Relaxed structures: Ba3MgO

In Ba3MgO, a fraction x of the Ba atoms was replaced by Sr. Every composition used one cell of 5 atoms with 3 of these sites, and the atoms and the lattice relaxed.

Ba3MgO (Pm-3m), relaxed in LDA (VASP):
{"group": "Pm-3m", "cell": {"a": 5.417}, "sites": [["Ba", "3c", 0, 0.5, 0.5], ["Mg", "1a", 0, 0, 0], ["O", "1b", 0.5, 0.5, 0.5]]}

Ba3MgO (Pm-3m), relaxed in LAK (VASP):
{"group": "Pm-3m", "cell": {"a": 5.663}, "sites": [["Ba", "3c", 0, 0.5, 0.5], ["Mg", "1a", 0, 0, 0], ["O", "1b", 0.5, 0.5, 0.5]]}

Ba3MgO (Pm-3m), relaxed in OFR2 (VASP):
{"group": "Pm-3m", "cell": {"a": 5.522}, "sites": [["Ba", "3c", 0, 0.5, 0.5], ["Mg", "1a", 0, 0, 0], ["O", "1b", 0.5, 0.5, 0.5]]}

Ba3MgO (Pm-3m), relaxed in vdW-DF (SIESTA):
{"group": "Pm-3m", "cell": {"a": 5.63}, "sites": [["Ba", "3c", 0, 0.5, 0.5], ["Mg", "1a", 0, 0, 0], ["O", "1b", 0.5, 0.5, 0.5]]}

Ba2SrMgO (P4/mmm), relaxed in LDA (VASP):
{"group": "P4/mmm", "cell": {"a": 5.521, "c": 5.008}, "sites": [["Ba", "2e", 0, 0.5, 0.5], ["Mg", "1a", 0, 0, 0], ["O", "1d", 0.5, 0.5, 0.5], ["Sr", "1c", 0.5, 0.5, 0]]}

Ba2SrMgO (P4/mmm), relaxed in LAK (VASP):
{"group": "P4/mmm", "cell": {"a": 5.784, "c": 5.163}, "sites": [["Ba", "2e", 0, 0.5, 0.5], ["Mg", "1a", 0, 0, 0], ["O", "1d", 0.5, 0.5, 0.5], ["Sr", "1c", 0.5, 0.5, 0]]}

Ba2SrMgO (P4/mmm), relaxed in OFR2 (VASP):
{"group": "P4/mmm", "cell": {"a": 5.624, "c": 5.108}, "sites": [["Ba", "2e", 0, 0.5, 0.5], ["Mg", "1a", 0, 0, 0], ["O", "1d", 0.5, 0.5, 0.5], ["Sr", "1c", 0.5, 0.5, 0]]}

Ba2SrMgO (P4/mmm), relaxed in vdW-DF (SIESTA):
{"group": "P4/mmm", "cell": {"a": 5.812, "c": 5.056}, "sites": [["Ba", "2e", 0, 0.5, 0.5], ["Mg", "1a", 0, 0, 0], ["O", "1d", 0.5, 0.5, 0.5], ["Sr", "1c", 0.5, 0.5, 0]]}

BaSr2MgO (P4/mmm), relaxed in LDA (VASP):
{"group": "P4/mmm", "cell": {"a": 5.074, "c": 5.65}, "sites": [["Ba", "1c", 0.5, 0.5, 0], ["Mg", "1a", 0, 0, 0], ["O", "1d", 0.5, 0.5, 0.5], ["Sr", "2e", 0, 0.5, 0.5]]}

BaSr2MgO (P4/mmm), relaxed in LAK (VASP):
{"group": "P4/mmm", "cell": {"a": 5.236, "c": 5.92}, "sites": [["Ba", "1c", 0.5, 0.5, 0], ["Mg", "1a", 0, 0, 0], ["O", "1d", 0.5, 0.5, 0.5], ["Sr", "2e", 0, 0.5, 0.5]]}

BaSr2MgO (P4/mmm), relaxed in HSE06 (our DFT code):
{"group": "P4/mmm", "cell": {"a": 5.187, "c": 5.912}, "sites": [["Ba", "1c", 0.5, 0.5, 0], ["Mg", "1a", 0, 0, 0], ["O", "1d", 0.5, 0.5, 0.5], ["Sr", "2e", 0, 0.5, 0.5]]}

BaSr2MgO (P4/mmm), relaxed in vdW-DF (SIESTA):
{"group": "P4/mmm", "cell": {"a": 5.207, "c": 5.938}, "sites": [["Ba", "1c", 0.5, 0.5, 0], ["Mg", "1a", 0, 0, 0], ["O", "1d", 0.5, 0.5, 0.5], ["Sr", "2e", 0, 0.5, 0.5]]}

Sr3MgO (Pm-3m), relaxed in LDA (VASP):
{"group": "Pm-3m", "cell": {"a": 5.167}, "sites": [["Mg", "1a", 0, 0, 0], ["O", "1b", 0.5, 0.5, 0.5], ["Sr", "3c", 0, 0.5, 0.5]]}

Sr3MgO (Pm-3m), relaxed in LAK (VASP):
{"group": "Pm-3m", "cell": {"a": 5.342}, "sites": [["Mg", "1a", 0, 0, 0], ["O", "1b", 0.5, 0.5, 0.5], ["Sr", "3c", 0, 0.5, 0.5]]}

Sr3MgO (Pm-3m), relaxed in OFR2 (VASP):
{"group": "Pm-3m", "cell": {"a": 5.27}, "sites": [["Mg", "1a", 0, 0, 0], ["O", "1b", 0.5, 0.5, 0.5], ["Sr", "3c", 0, 0.5, 0.5]]}

Sr3MgO (Pm-3m), relaxed in HSE06 (our DFT code):
{"group": "Pm-3m", "cell": {"a": 5.314}, "sites": [["Mg", "1a", 0, 0, 0], ["O", "1b", 0.5, 0.5, 0.5], ["Sr", "3c", 0, 0.5, 0.5]]}

Sr3MgO (Pm-3m), relaxed in vdW-DF (SIESTA):
{"group": "Pm-3m", "cell": {"a": 5.332}, "sites": [["Mg", "1a", 0, 0, 0], ["O", "1b", 0.5, 0.5, 0.5], ["Sr", "3c", 0, 0.5, 0.5]]}
